Relaxed structures: V3Au

Biaxial strain was applied to V3Au in the (001) plane. Positive strain is tensile. The atoms and the rest of the lattice relaxed, so that the only stress is the imposed one.

V3Au (Pm-3n), -2.4% biaxial strain in the (001) plane, relaxed in r2SCAN (our DFT code):
{"group": "P4_2/mmc", "cell": {"a": 4.724, "c": 4.916}, "sites": [["Au", "2c", 0, 0.5, 0], ["V", "2e", 0, 0, 0.25], ["V", "4k", 0.2442, 0.5, 0.5]]}

V3Au (Pm-3n), -2.4% biaxial strain in the (001) plane, relaxed in PBEsol (our DFT code):
{"group": "P4_2/mmc", "cell": {"a": 4.693, "c": 4.89}, "sites": [["Au", "2c", 0, 0.5, 0], ["V", "2e", 0, 0, 0.25], ["V", "4k", 0.2438, 0.5, 0.5]]}

V3Au (Pm-3n), -2.4% biaxial strain in the (001) plane, relaxed in r2SCAN+SOC (our DFT code):
{"group": "P4_2/mmc", "cell": {"a": 4.719, "c": 4.911}, "sites": [["Au", "2c", 0, 0.5, 0], ["V", "2e", 0, 0, 0.25], ["V", "4k", 0.2445, 0.5, 0.5]]}

V3Au (Pm-3n), -2.4% biaxial strain in the (001) plane, relaxed in OFR2 (VASP):
{"group": "P4_2/mmc", "cell": {"a": 4.703, "c": 4.895}, "sites": [["Au", "2c", 0, 0.5, 0], ["V", "2e", 0, 0, 0.25], ["V", "4k", 0.2449, 0.5, 0.5]]}

V3Au (Pm-3n), -2.4% biaxial strain in the (001) plane, relaxed in HSE06 (our DFT code):
{"group": "P4_2/mmc", "cell": {"a": 4.707, "c": 4.874}, "sites": [["Au", "2c", 0, 0.5, 0], ["V", "2e", 0, 0, 0.25], ["V", "4k", 0.2474, 0.5, 0.5]]}

V3Au (Pm-3n), -1.2% biaxial strain in the (001) plane, relaxed in r2SCAN (our DFT code):
{"group": "P4_2/mmc", "cell": {"a": 4.782, "c": 4.876}, "sites": [["Au", "2c", 0, 0.5, 0], ["V", "2e", 0, 0, 0.25], ["V", "4k", 0.2471, 0.5, 0.5]]}

V3Au (Pm-3n), -1.2% biaxial strain in the (001) plane, relaxed in PBEsol (our DFT code):
{"group": "P4_2/mmc", "cell": {"a": 4.75, "c": 4.848}, "sites": [["Au", "2c", 0, 0.5, 0], ["V", "2e", 0, 0, 0.25], ["V", "4k", 0.2467, 0.5, 0.5]]}

V3Au (Pm-3n), -1.2% biaxial strain in the (001) plane, relaxed in r2SCAN+SOC (our DFT code):
{"group": "P4_2/mmc", "cell": {"a": 4.777, "c": 4.871}, "sites": [["Au", "2c", 0, 0.5, 0], ["V", "2e", 0, 0, 0.25], ["V", "4k", 0.2473, 0.5, 0.5]]}

V3Au (Pm-3n), -1.2% biaxial strain in the (001) plane, relaxed in OFR2 (VASP):
{"group": "P4_2/mmc", "cell": {"a": 4.761, "c": 4.855}, "sites": [["Au", "2c", 0, 0.5, 0], ["V", "2e", 0, 0, 0.25], ["V", "4k", 0.2472, 0.5, 0.5]]}

V3Au (Pm-3n), -1.2% biaxial strain in the (001) plane, relaxed in HSE06 (our DFT code):
{"group": "P4_2/mmc", "cell": {"a": 4.765, "c": 4.848}, "sites": [["Au", "2c", 0, 0.5, 0], ["V", "2e", 0, 0, 0.25], ["V", "4k", 0.2483, 0.5, 0.5]]}

V3Au (Pm-3n), +1.2% biaxial strain in the (001) plane, relaxed in r2SCAN (our DFT code):
{"group": "P4_2/mmc", "cell": {"a": 4.898, "c": 4.805}, "sites": [["Au", "2c", 0, 0.5, 0], ["V", "2e", 0, 0, 0.25], ["V", "4k", 0.2531, 0.5, 0.5]]}

V3Au (Pm-3n), +1.2% biaxial strain in the (001) plane, relaxed in PBEsol (our DFT code):
{"group": "P4_2/mmc", "cell": {"a": 4.866, "c": 4.771}, "sites": [["Au", "2c", 0, 0.5, 0], ["V", "2e", 0, 0, 0.25], ["V", "4k", 0.2531, 0.5, 0.5]]}

V3Au (Pm-3n), +1.2% biaxial strain in the (001) plane, relaxed in r2SCAN+SOC (our DFT code):
{"group": "P4_2/mmc", "cell": {"a": 4.893, "c": 4.801}, "sites": [["Au", "2c", 0, 0.5, 0], ["V", "2e", 0, 0, 0.25], ["V", "4k", 0.2528, 0.5, 0.5]]}

V3Au (Pm-3n), +1.2% biaxial strain in the (001) plane, relaxed in OFR2 (VASP):
{"group": "P4_2/mmc", "cell": {"a": 4.877, "c": 4.783}, "sites": [["Au", "2c", 0, 0.5, 0], ["V", "2e", 0, 0, 0.25], ["V", "4k", 0.2529, 0.5, 0.5]]}

V3Au (Pm-3n), +1.2% biaxial strain in the (001) plane, relaxed in HSE06 (our DFT code):
{"group": "P4_2/mmc", "cell": {"a": 4.881, "c": 4.798}, "sites": [["Au", "2c", 0, 0.5, 0], ["V", "2e", 0, 0, 0.25], ["V", "4k", 0.2521, 0.5, 0.5]]}

V3Au (Pm-3n), +2.4% biaxial strain in the (001) plane, relaxed in r2SCAN (our DFT code):
{"group": "P4_2/mmc", "cell": {"a": 4.956, "c": 4.771}, "sites": [["Au", "2c", 0, 0.5, 0], ["V", "2e", 0, 0, 0.25], ["V", "4k", 0.2564, 0.5, 0.5]]}

V3Au (Pm-3n), +2.4% biaxial strain in the (001) plane, relaxed in PBEsol (our DFT code):
{"group": "P4_2/mmc", "cell": {"a": 4.923, "c": 4.737}, "sites": [["Au", "2c", 0, 0.5, 0], ["V", "2e", 0, 0, 0.25], ["V", "4k", 0.2561, 0.5, 0.5]]}

V3Au (Pm-3n), +2.4% biaxial strain in the (001) plane, relaxed in r2SCAN+SOC (our DFT code):
{"group": "P4_2/mmc", "cell": {"a": 4.951, "c": 4.766}, "sites": [["Au", "2c", 0, 0.5, 0], ["V", "2e", 0, 0, 0.25], ["V", "4k", 0.2559, 0.5, 0.5]]}

V3Au (Pm-3n), +2.4% biaxial strain in the (001) plane, relaxed in OFR2 (VASP):
{"group": "P4_2/mmc", "cell": {"a": 4.935, "c": 4.749}, "sites": [["Au", "2c", 0, 0.5, 0], ["V", "2e", 0, 0, 0.25], ["V", "4k", 0.2555, 0.5, 0.5]]}

V3Au (Pm-3n), +2.4% biaxial strain in the (001) plane, relaxed in HSE06 (our DFT code):
{"group": "P4_2/mmc", "cell": {"a": 4.939, "c": 4.775}, "sites": [["Au", "2c", 0, 0.5, 0], ["V", "2e", 0, 0, 0.25], ["V", "4k", 0.2543, 0.5, 0.5]]}

V3Au (Pm-3n), +2.4% biaxial strain in the (001) plane, relaxed in LDA (SIESTA):
{"group": "P4_2/mmc", "cell": {"a": 4.892, "c": 4.702}, "sites": [["Au", "2c", 0, 0.5, 0], ["V", "2e", 0, 0, 0.25], ["V", "4k", 0.2561, 0.5, 0.5]]}

V3Au (Pm-3n), +2.4% biaxial strain in the (001) plane, other dimensions held, relaxed in r2SCAN (our DFT code):
{"group": "P4_2/mmc", "cell": {"a": 4.956, "c": 4.84}, "sites": [["Au", "2c", 0, 0.5, 0], ["V", "2e", 0, 0, 0.25], ["V", "4k", 0.2541, 0.5, 0.5]]}

V3Au (Pm-3n), +2.4% biaxial strain in the (001) plane, other dimensions held, relaxed in PBEsol (our DFT code):
{"group": "P4_2/mmc", "cell": {"a": 4.923, "c": 4.808}, "sites": [["Au", "2c", 0, 0.5, 0], ["V", "2e", 0, 0, 0.25], ["V", "4k", 0.2542, 0.5, 0.5]]}

V3Au (Pm-3n), +2.4% biaxial strain in the (001) plane, other dimensions held, relaxed in r2SCAN+SOC (our DFT code):
{"group": "P4_2/mmc", "cell": {"a": 4.951, "c": 4.835}, "sites": [["Au", "2c", 0, 0.5, 0], ["V", "2e", 0, 0, 0.25], ["V", "4k", 0.2538, 0.5, 0.5]]}

V3Au (Pm-3n), +2.4% biaxial strain in the (001) plane, other dimensions held, relaxed in OFR2 (VASP):
{"group": "P4_2/mmc", "cell": {"a": 4.935, "c": 4.819}, "sites": [["Au", "2c", 0, 0.5, 0], ["V", "2e", 0, 0, 0.25], ["V", "4k", 0.2536, 0.5, 0.5]]}

V3Au (Pm-3n), +2.4% biaxial strain in the (001) plane, other dimensions held, relaxed in HSE06 (our DFT code):
{"group": "P4_2/mmc", "cell": {"a": 4.939, "c": 4.823}, "sites": [["Au", "2c", 0, 0.5, 0], ["V", "2e", 0, 0, 0.25], ["V", "4k", 0.2535, 0.5, 0.5]]}
